Relaxed structures: Sr5Bi3O

One point defect at a time was put into Sr5Bi3O: Sr vacancy (site 3 of 3); Sr-on-Bi antisite (site 1 of 3). The perfect cell has 36 atoms. Its lattice was held, and the atoms relaxed.

Sr5Bi3O (Fmmm), relaxed in PBEsol:
{"group": "Fmmm", "cell": {"a": 12.353, "b": 12.402, "c": 15.241}, "sites": [["Bi", "8f", 0.25, 0.25, 0.25], ["Bi", "8g", 0.1421, 0, 0.5], ["Bi", "8h", 0, 0.145, 0], ["O", "8i", 0, 0, 0.2496], ["Sr", "8e", 0.25, 0.25, 0], ["Sr", "16m", 0, 0.1478, 0.3458], ["Sr", "16n", 0.1478, 0, 0.153]]}

Sr5Bi3O (Fmmm), relaxed in r2SCAN:
{"group": "Fmmm", "cell": {"a": 12.492, "b": 12.587, "c": 15.405}, "sites": [["Bi", "8f", 0.25, 0.25, 0.25], ["Bi", "8g", 0.1403, 0, 0.5], ["Bi", "8h", 0, 0.15, 0], ["O", "8i", 0, 0, 0.2487], ["Sr", "8e", 0.25, 0.25, 0], ["Sr", "16m", 0, 0.1471, 0.3451], ["Sr", "16n", 0.1462, 0, 0.1515]]}

A neutral Sr vacancy (site 3 of 3) in Sr5Bi3O (Fmmm), 36-atom cell, relaxed in PBEsol:
35
Lattice="-4.3848 -4.3848 -7.6205 -4.3848 -4.3848 7.6205 -8.7352 8.7352 0" pbc="T T T"
Sr -4.322 -4.316 -7.446
Sr -11.841 1.291 -5.278
Sr -5.739 -1.306 -5.21
Bi -4.509 -4.448 -3.774
Bi -8.772 -0.033 -3.832
O -8.503 4.118 -3.526
Sr -2.965 -1.42 -2.562
Sr -7.439 -3.099 -2.402
Sr -11.815 -1.34 -2.449
Sr -14.455 1.3 -2.42
Sr -10.107 3.103 -2.378
Sr -5.665 1.28 -2.344
Bi -5.583 -1.278 -0.055
Bi -3.107 1.198 -0.055
Bi -9.921 -3.234 -0.003
Bi -14.238 -1.167 -0.03
Sr -8.726 -0.017 -0.033
Bi -11.987 1.083 -0.03
Bi -7.516 3.132 0.031
Bi -10.021 5.636 -0.007
Bi -7.717 -5.438 0.069
Sr -4.454 -4.447 0.174
Sr -3.089 -1.296 2.335
Sr -5.66 1.275 2.295
Sr -10.061 3.071 2.343
Sr -7.463 -3.03 2.41
Sr -11.877 -1.277 2.411
O -8.762 -4.393 3.804
Bi -4.321 -4.261 3.847
Bi -8.737 0.002 3.788
O -4.395 0.011 3.788
O -8.752 4.367 3.774
Sr -5.67 -1.331 5.218
Sr -11.873 1.338 5.242
Sr -8.752 -0.043 7.588

A neutral Sr vacancy (site 3 of 3) in Sr5Bi3O (Fmmm), 36-atom cell, relaxed in r2SCAN:
35
Lattice="-4.4501 -4.4501 -7.7023 -4.4501 -4.4501 7.7023 -8.8332 8.8332 0" pbc="T T T"
Sr -4.378 -4.36 -7.502
Sr -5.806 -1.319 -5.259
Sr -11.994 1.276 -5.323
Bi -8.891 -0.047 -3.873
Bi -4.579 -4.526 -3.822
O -4.431 -0.019 -3.836
O -8.618 4.168 -3.573
Sr -3.02 -1.43 -2.552
Sr -11.972 -1.378 -2.482
Sr -14.641 1.291 -2.459
Sr -7.548 -3.169 -2.438
Sr -10.232 3.14 -2.425
Sr -5.705 1.255 -2.319
Bi -10.048 -3.302 -0.007
Bi -5.731 -1.366 -0.046
Bi -14.409 -1.187 -0.031
Sr -8.85 -0.049 -0.04
Bi -12.163 1.059 -0.031
Bi -3.084 1.281 -0.046
Bi -7.624 3.173 0.032
Bi -10.112 5.662 -0.007
Bi -7.836 -5.514 0.068
Sr -4.54 -4.523 0.2
Sr -3.151 -1.299 2.317
Sr -5.715 1.264 2.286
Sr -7.581 -3.095 2.443
Sr -10.176 3.094 2.38
Sr -12.036 -1.315 2.452
Bi -8.853 -0.009 3.83
O -4.452 0.002 3.806
O -8.856 4.405 3.812
Bi -4.374 -4.321 3.88
Sr -5.731 -1.352 5.264
Sr -12.04 1.332 5.277
Sr -8.851 -0.05 7.662

A neutral Sr-on-Bi antisite (site 1 of 3) in Sr5Bi3O (Fmmm), 36-atom cell, relaxed in PBEsol:
{"group": "C222", "cell": {"a": 12.402, "b": 15.241, "c": 12.353}, "sites": [["Bi", "2a", 0, 0, 0], ["Bi", "2b", 0, 0.5, 0], ["Bi", "2d", 0, 0, 0.5], ["Bi", "4k", 0.25, 0.25, 0.09], ["Bi", "4k", 0.25, 0.25, 0.405], ["Bi", "8l", 0.092, 0.2619, 0.7464], ["O", "8l", 0.2432, 0, 0.7516], ["Sr", "2c", 0, 0.5, 0.5], ["Sr", "4g", 0, 0.2493, 0], ["Sr", "4h", 0, 0.2347, 0.5], ["Sr", "8l", 0.1012, 0.1023, 0.2463], ["Sr", "8l", 0.1157, 0.3981, 0.2286], ["Sr", "8l", 0.2291, 0.1043, 0.6124], ["Sr", "8l", 0.2476, 0.1007, 0.8961]]}

A neutral Sr-on-Bi antisite (site 1 of 3) in Sr5Bi3O (Fmmm), 36-atom cell, relaxed in r2SCAN:
{"group": "C222", "cell": {"a": 12.587, "b": 15.405, "c": 12.492}, "sites": [["Bi", "2a", 0, 0, 0], ["Bi", "2b", 0, 0.5, 0], ["Bi", "2d", 0, 0, 0.5], ["Bi", "4k", 0.25, 0.25, 0.0878], ["Bi", "4k", 0.25, 0.25, 0.4072], ["Bi", "8l", 0.0896, 0.2626, 0.7459], ["O", "8l", 0.243, 0, 0.752], ["Sr", "2c", 0, 0.5, 0.5], ["Sr", "4g", 0, 0.2491, 0], ["Sr", "4h", 0, 0.2337, 0.5], ["Sr", "8l", 0.1026, 0.1028, 0.2461], ["Sr", "8l", 0.1174, 0.3973, 0.2274], ["Sr", "8l", 0.2285, 0.1052, 0.6141], ["Sr", "8l", 0.2483, 0.1013, 0.8951]]}
